Orthorhombic Zn3NiO4 from first principles

This crystal was modelled from Mg3NiO4 (Cmmm) by replacing Mg by Zn.

Our DFT code relaxed the cell in HSE06, with our DFT code's soft PAW datasets, plane waves to 420 eV, Gaussian smearing of 0.02 eV. That geometry also served for vdW-DF-cx+U+SOC (VASP; U = 6.2 eV on Ni d, U = 7.5 eV on Zn d). A copy was also relaxed with r2SCAN (our DFT code).

Computing times, on virtual CPUs of a shared Intel Xeon server
Method | k-points | One run
HSE06 (our DFT code) | 5×5×9 | 88 s on 4 CPUs
r2SCAN (our DFT code) | 5×5×9 | 94 s on 1 CPU
vdW-DF-cx+U+SOC (VASP) | 5×5×9 | not given
SCAN (VASP) | 5×5×9 | not given
OFR2 (VASP) | 5×5×9 | not given
r2SCANh (our DFT code) | 3×3×5 | 1.7 min on 1 CPU
RPA@r2SCAN (VASP) | n/a | not given
PBEsol+DMFT (w2dynamics) | 14×8×8 | not given
One run is the wall time to compute the 8-atom cell from scratch, at fixed geometry with those k-points, plus any analysis of its bands, orbitals and charges, which differs between methods. Semilocal runs correct the energies, forces and stresses of r2SCANh (our DFT code) for a coarse k-mesh, and a single run's time leaves them out. The RPA's time for a cell covers about twenty starts of its program, on the primitive cell and several k-meshes, which count as one run. DMFT's k-points and times are for primitive cells, which can have fewer atoms, and one run covers its bands and all the iterations of its loop.

Bulk Zn3NiO4 was computed with parallel spins. At its relaxed geometry under PBEsol, the lower of two antiparallel starts ends about 35 meV per magnetic atom lower, so the moment, gap and stability given are not the ground state's.

The crystal is orthorhombic (Cmmm). Its primitive cell in fractional coordinates:
a, b, c = 5.206, 5.206, 3.007 Å; α, β, γ = 90°, 90°, 109.47°
O 0.2532 0.2532 0.5
O 0.7468 0.7468 0.5
O 0.7486 0.2514 0
O 0.2514 0.7486 0
Zn 0 0 0
Zn 0 0.5 0.5
Zn 0.5 0 0.5
Ni 0.5 0.5 0

Property | HSE06 | r2SCAN | vdW-DF-cx+U+SOC
Band gap (eV) | 2.67 | 1.32 | 1.85
Formation energy (eV/atom) | −1.421 | −1.427 | n/a
Spin moment per atom (μB) | 0.25 | 0.25 | 0.25
Volume per atom (Å³) | 9.60 | 9.56 | n/a
Bulk modulus (GPa) | 194 | 199 | n/a
Harmonic-mean electron mass (m_e) | n/a | 0.243 | n/a

Local-orbital LDA in the program CP2K disagrees on the band gap, giving 0.25 eV. PBEsol in our DFT code disagrees on the band gap, giving 0.34 eV. Dynamical mean-field theory (PBEsol+DMFT in w2dynamics; U = 8.9 eV and J = 0.93 eV on Ni d; a static U of 8 eV on O p) describes the paramagnet at 600 K. Such results depend on U and J, and a gap is typically 0.6 eV off. The paramagnet is an insulator, whose gap is set by a wide band with few states. It has a gap of about 3.1 eV and unscreened d moments of up to 1.9 μB.

At 0 K, PBEsol in our DFT code finds no imaginary vibration at the zone centre. The RPA's numerical error is about 5 meV per atom in a crystal with a clear gap and 15 in one without (40 in a magnetic metal), or at times three times that, so it doesn't resolve smaller differences. Its formation energies count from magnetic elements whose own energies can be 0.1 to 0.2 eV per atom off. In RPA@r2SCAN (VASP), at the HSE06 geometry, this crystal's formation energy from the elements is −1.509 eV/atom.